Relaxed structures: RuNiGe2

Shear strain was applied to RuNiGe2 between [110] and [001]. The strain is the decrease of the right angle between them, in hundredths of a radian. Only the atoms relaxed in the strained cells.

RuNiGe2 (P4/mmm), +1.8% shear strain between [110] and [001], relaxed in PBEsol (Quantum ESPRESSO):
{"group": "C2/m", "cell": {"a": 4.255, "b": 4.255, "c": 5.734, "beta": 91.03}, "sites": [["Ge", "4i", 0.0026, 0.5, 0.7609], ["Ni", "2a", 0, 0, 0], ["Ru", "2c", 0, 0, 0.5]]}

RuNiGe2 (P4/mmm), +1.8% shear strain between [110] and [001], relaxed in PBE (GPAW):
{"group": "C2/m", "cell": {"a": 4.318, "b": 4.317, "c": 5.81, "beta": 91.03}, "sites": [["Ge", "4i", 0.0027, 0.5, 0.76], ["Ni", "2a", 0, 0, 0], ["Ru", "2c", 0, 0, 0.5]]}

RuNiGe2 (P4/mmm), +1.8% shear strain between [110] and [001], relaxed in r2SCAN (GPAW):
{"group": "C2/m", "cell": {"a": 4.278, "b": 4.277, "c": 5.737, "beta": 91.03}, "sites": [["Ge", "4i", 0.0024, 0.5, 0.7617], ["Ni", "2a", 0, 0, 0], ["Ru", "2c", 0, 0, 0.5]]}

RuNiGe2 (P4/mmm), +3.6% shear strain between [110] and [001], relaxed in PBEsol (Quantum ESPRESSO):
{"group": "C2/m", "cell": {"a": 4.256, "b": 4.255, "c": 5.735, "beta": 92.06}, "sites": [["Ge", "4i", 0.005, 0.5, 0.7609], ["Ni", "2a", 0, 0, 0], ["Ru", "2c", 0, 0, 0.5]]}

RuNiGe2 (P4/mmm), +3.6% shear strain between [110] and [001], relaxed in PBE (GPAW):
{"group": "C2/m", "cell": {"a": 4.318, "b": 4.317, "c": 5.811, "beta": 92.06}, "sites": [["Ge", "4i", 0.0052, 0.5, 0.7599], ["Ni", "2a", 0, 0, 0], ["Ru", "2c", 0, 0, 0.5]]}

RuNiGe2 (P4/mmm), +3.6% shear strain between [110] and [001], relaxed in r2SCAN (GPAW):
{"group": "C2/m", "cell": {"a": 4.278, "b": 4.277, "c": 5.738, "beta": 92.06}, "sites": [["Ge", "4i", 0.0047, 0.5, 0.7617], ["Ni", "2a", 0, 0, 0], ["Ru", "2c", 0, 0, 0.5]]}

RuNiGe2 (P4/mmm), +5.4% shear strain between [110] and [001], relaxed in PBEsol (Quantum ESPRESSO):
{"group": "C2/m", "cell": {"a": 4.257, "b": 4.255, "c": 5.736, "beta": 93.09}, "sites": [["Ge", "4i", 0.0072, 0.5, 0.7608], ["Ni", "2a", 0, 0, 0], ["Ru", "2c", 0, 0, 0.5]]}

RuNiGe2 (P4/mmm), +5.4% shear strain between [110] and [001], relaxed in PBE (GPAW):
{"group": "C2/m", "cell": {"a": 4.319, "b": 4.317, "c": 5.812, "beta": 93.09}, "sites": [["Ge", "4i", 0.0076, 0.5, 0.7598], ["Ni", "2a", 0, 0, 0], ["Ru", "2c", 0, 0, 0.5]]}

RuNiGe2 (P4/mmm), +5.4% shear strain between [110] and [001], relaxed in r2SCAN (GPAW):
{"group": "C2/m", "cell": {"a": 4.279, "b": 4.277, "c": 5.739, "beta": 93.09}, "sites": [["Ge", "4i", 0.0069, 0.5, 0.7615], ["Ni", "2a", 0, 0, 0], ["Ru", "2c", 0, 0, 0.5]]}
